Relaxed structures: ScInGaN3

Biaxial strain was applied to ScInGaN3 in the (001) plane. Positive strain is tensile. Indices refer to the conventional cell of the ordered crystal (Imm2). On the tetragonal axes of the simpler crystal in which Sc and Ga aren't told apart, (001) is of the type {001}. The atoms and the rest of the lattice relaxed, so that the only stress is the imposed one.

ScInGaN3 (Imm2), relaxed in PBEsol (VASP):
{"group": "Imm2", "cell": {"a": 3.377, "b": 3.389, "c": 14.299}, "sites": [["Ga", "2b", 0, 0.5, 0.3309], ["In", "2b", 0, 0.5, 0.9958], ["N", "2a", 0, 0, 0.2579], ["N", "2a", 0, 0, 0.5889], ["N", "2a", 0, 0, 0.904], ["Sc", "2b", 0, 0.5, 0.6725]]}

ScInGaN3 (Imm2), relaxed in optB88-vdW (SIESTA):
{"group": "Imm2", "cell": {"a": 3.432, "b": 3.44, "c": 14.501}, "sites": [["Ga", "2b", 0, 0.5, 0.3301], ["In", "2b", 0, 0.5, 0.9966], ["N", "2a", 0, 0, 0.2561], ["N", "2a", 0, 0, 0.5907], ["N", "2a", 0, 0, 0.904], ["Sc", "2b", 0, 0.5, 0.6726]]}

ScInGaN3 (Imm2), -2.4% biaxial strain in the (001) plane, relaxed in PBEsol (VASP):
{"group": "Imm2", "cell": {"a": 3.296, "b": 3.307, "c": 14.731}, "sites": [["Ga", "2a", 0, 0, 0.3312], ["In", "2a", 0, 0, 0.9959], ["N", "2b", 0, 0.5, 0.2578], ["N", "2b", 0, 0.5, 0.5885], ["N", "2b", 0, 0.5, 0.9044], ["Sc", "2a", 0, 0, 0.6722]]}

ScInGaN3 (Imm2), -2.4% biaxial strain in the (001) plane, relaxed in optB88-vdW (SIESTA):
{"group": "Imm2", "cell": {"a": 3.35, "b": 3.358, "c": 14.921}, "sites": [["Ga", "2a", 0, 0, 0.3305], ["In", "2a", 0, 0, 0.9966], ["N", "2b", 0, 0.5, 0.2562], ["N", "2b", 0, 0.5, 0.5902], ["N", "2b", 0, 0.5, 0.9043], ["Sc", "2a", 0, 0, 0.6723]]}

ScInGaN3 (Imm2), -1.2% biaxial strain in the (001) plane, relaxed in PBEsol (VASP):
{"group": "Imm2", "cell": {"a": 3.337, "b": 3.348, "c": 14.52}, "sites": [["Ga", "2a", 0, 0, 0.331], ["In", "2a", 0, 0, 0.9959], ["N", "2b", 0, 0.5, 0.2578], ["N", "2b", 0, 0.5, 0.5887], ["N", "2b", 0, 0.5, 0.9042], ["Sc", "2a", 0, 0, 0.6723]]}

ScInGaN3 (Imm2), -1.2% biaxial strain in the (001) plane, relaxed in optB88-vdW (SIESTA):
{"group": "Imm2", "cell": {"a": 3.391, "b": 3.4, "c": 14.715}, "sites": [["Ga", "2b", 0, 0.5, 0.3303], ["In", "2b", 0, 0.5, 0.9966], ["N", "2a", 0, 0, 0.2561], ["N", "2a", 0, 0, 0.5904], ["N", "2a", 0, 0, 0.9042], ["Sc", "2b", 0, 0.5, 0.6724]]}

ScInGaN3 (Imm2), +1.2% biaxial strain in the (001) plane, relaxed in PBEsol (VASP):
{"group": "Imm2", "cell": {"a": 3.418, "b": 3.429, "c": 14.065}, "sites": [["Ga", "2b", 0, 0.5, 0.3307], ["In", "2b", 0, 0.5, 0.9958], ["N", "2a", 0, 0, 0.2579], ["N", "2a", 0, 0, 0.5891], ["N", "2a", 0, 0, 0.9038], ["Sc", "2b", 0, 0.5, 0.6727]]}

ScInGaN3 (Imm2), +1.2% biaxial strain in the (001) plane, relaxed in optB88-vdW (SIESTA):
{"group": "Imm2", "cell": {"a": 3.473, "b": 3.482, "c": 14.268}, "sites": [["Ga", "2b", 0, 0.5, 0.3299], ["In", "2b", 0, 0.5, 0.9966], ["N", "2a", 0, 0, 0.256], ["N", "2a", 0, 0, 0.591], ["N", "2a", 0, 0, 0.9038], ["Sc", "2b", 0, 0.5, 0.6728]]}

ScInGaN3 (Imm2), +2.4% biaxial strain in the (001) plane, relaxed in PBEsol (VASP):
{"group": "Imm2", "cell": {"a": 3.458, "b": 3.47, "c": 13.817}, "sites": [["Ga", "2a", 0, 0, 0.3304], ["In", "2a", 0, 0, 0.9957], ["N", "2b", 0, 0.5, 0.258], ["N", "2b", 0, 0.5, 0.5894], ["N", "2b", 0, 0.5, 0.9034], ["Sc", "2a", 0, 0, 0.673]]}

ScInGaN3 (Imm2), +2.4% biaxial strain in the (001) plane, relaxed in optB88-vdW (SIESTA):
{"group": "Imm2", "cell": {"a": 3.514, "b": 3.524, "c": 14.022}, "sites": [["Ga", "2b", 0, 0.5, 0.3296], ["In", "2b", 0, 0.5, 0.9966], ["N", "2a", 0, 0, 0.2559], ["N", "2a", 0, 0, 0.5913], ["N", "2a", 0, 0, 0.9035], ["Sc", "2b", 0, 0.5, 0.673]]}

ScInGaN3 (Imm2), +2.4% biaxial strain in the (001) plane, other dimensions held, relaxed in PBEsol (VASP):
{"group": "Imm2", "cell": {"a": 3.458, "b": 3.47, "c": 14.299}, "sites": [["Ga", "2b", 0, 0.5, 0.3308], ["In", "2b", 0, 0.5, 0.9959], ["N", "2a", 0, 0, 0.2574], ["N", "2a", 0, 0, 0.5892], ["N", "2a", 0, 0, 0.9041], ["Sc", "2b", 0, 0.5, 0.6725]]}

ScInGaN3 (Imm2), +2.4% biaxial strain in the (001) plane, other dimensions held, relaxed in optB88-vdW (SIESTA):
{"group": "Imm2", "cell": {"a": 3.514, "b": 3.524, "c": 14.5}, "sites": [["Ga", "2b", 0, 0.5, 0.3299], ["In", "2b", 0, 0.5, 0.9969], ["N", "2a", 0, 0, 0.2553], ["N", "2a", 0, 0, 0.5912], ["N", "2a", 0, 0, 0.9042], ["Sc", "2b", 0, 0.5, 0.6726]]}
